Orthorhombic Y3SiN from first principles

The starting structure is a calculated one from the Alexandria database (agm002347178).

Structure relaxed by r2SCAN in the program VASP. Relaxed separately: PBEsol (Quantum ESPRESSO) and the machine-learned potential PET-OMat-S.

Computing times, on virtual CPUs of a shared Intel Xeon server
Method | k-points | One run
r2SCAN (VASP) | 10×10×4 | not given
r2SCAN (GPAW) | 10×10×4 | 37 min on 8 CPUs
PBEsol (Quantum ESPRESSO) | 10×10×4 | not given
PET-OMat-S | n/a | under 1 s on 1 CPU
One run is the wall time to compute the 10-atom cell from scratch, at fixed geometry with those k-points, plus any analysis of its bands, orbitals and charges, which differs between methods.

The density of states is a broadened average over interpolated bands, and can be 20% or more from the value at the Fermi level itself. The k-mesh alone can make changes of about 3% in the density of states, so its trend here is hardly resolved.

The crystal is orthorhombic (Cmcm). Its primitive cell in JSON:
{"lattice_angstrom": [[5.2993, 3.5377, 0.0], [-6.3716, 0.0218, 0.0], [0.0, 0.0, 9.27]], "species": ["N", "N", "Si", "Si", "Y", "Y", "Y", "Y", "Y", "Y"], "fractional": [[0.0, 0.0, 0.0], [0.0, 0.0, 0.5], [0.2543, 0.7457, 0.25], [0.7457, 0.2543, 0.75], [0.9415, 0.0585, 0.25], [0.0585, 0.9415, 0.75], [0.6263, 0.3737, 0.0546], [0.3737, 0.6263, 0.9454], [0.3737, 0.6263, 0.5546], [0.6263, 0.3737, 0.4454]]}

Property | r2SCAN | PBEsol | PET-OMat-S
Formation energy (eV/atom) | −1.142 | −1.096 | −1.017
Volume per atom (Å³) | 21.00 | 20.15 | 20.96
Bulk modulus (GPa) | n/a | n/a | 81
Density of states at E_F (states/eV per atom) | 0.81 | 0.91 | n/a

It has no band gap in r2SCAN, and the states at the Fermi level are mainly Y d.

At 0 K, PET-OMat-S finds no imaginary vibration in a supercell of 40 atoms.